Relaxed structures: MgZn3O4

In MgZn3O4, every Mg atom was replaced by Ca or Cd. Each began in the structure of MgZn3O4, and the atoms and the lattice relaxed within its symmetry.

CaZn3O4 (P-43m), relaxed in r2SCAN:
{"group": "P-43m", "cell": {"a": 4.701}, "sites": [["Ca", "1b", 0.5, 0.5, 0.5], ["O", "4e", 0.2314, 0.2314, 0.7686], ["Zn", "3d", 0, 0, 0.5]]}

CdZn3O4 (P-43m), relaxed in r2SCAN:
{"group": "P-43m", "cell": {"a": 4.679}, "sites": [["Cd", "1b", 0.5, 0.5, 0.5], ["O", "4e", 0.2326, 0.2326, 0.7674], ["Zn", "3d", 0, 0, 0.5]]}

CdZn3O4 (P-43m), held on the lattice of MgZn3O4, relaxed in r2SCAN:
{"group": "P-43m", "cell": {"a": 4.553}, "sites": [["Cd", "1b", 0.5, 0.5, 0.5], ["O", "4e", 0.2318, 0.2318, 0.7682], ["Zn", "3d", 0, 0, 0.5]]}
